Relaxed structures: Cu

Hydrostatic pressure was applied to Cu. The atoms and the lattice relaxed at each pressure.

Cu (Fm-3m), relaxed in LAK (VASP):
{"group": "Fm-3m", "cell": {"a": 3.652}, "sites": [["Cu", "4a", 0, 0, 0]]}

Cu (Fm-3m), at 3 GPa, relaxed in PBEsol (VASP):
{"group": "Fm-3m", "cell": {"a": 3.546}, "sites": [["Cu", "4a", 0, 0, 0]]}

Cu (Fm-3m), at 6 GPa, relaxed in PBEsol (VASP):
{"group": "Fm-3m", "cell": {"a": 3.527}, "sites": [["Cu", "4a", 0, 0, 0]]}

Cu (Fm-3m), at 9 GPa, relaxed in PBEsol (VASP):
{"group": "Fm-3m", "cell": {"a": 3.509}, "sites": [["Cu", "4a", 0, 0, 0]]}

Cu (Fm-3m), at 12 GPa, relaxed in PBEsol (VASP):
{"group": "Fm-3m", "cell": {"a": 3.493}, "sites": [["Cu", "4a", 0, 0, 0]]}

Cu (Fm-3m), at 12 GPa, relaxed in LDA (GPAW):
{"group": "Fm-3m", "cell": {"a": 3.463}, "sites": [["Cu", "4a", 0, 0, 0]]}

Cu (Fm-3m), at 12 GPa, relaxed in LAK (VASP):
{"group": "Fm-3m", "cell": {"a": 3.56}, "sites": [["Cu", "4a", 0, 0, 0]]}

Cu (Fm-3m), at 12 GPa, relaxed in optB88-vdW (SIESTA):
{"group": "Fm-3m", "cell": {"a": 3.531}, "sites": [["Cu", "4a", 0, 0, 0]]}
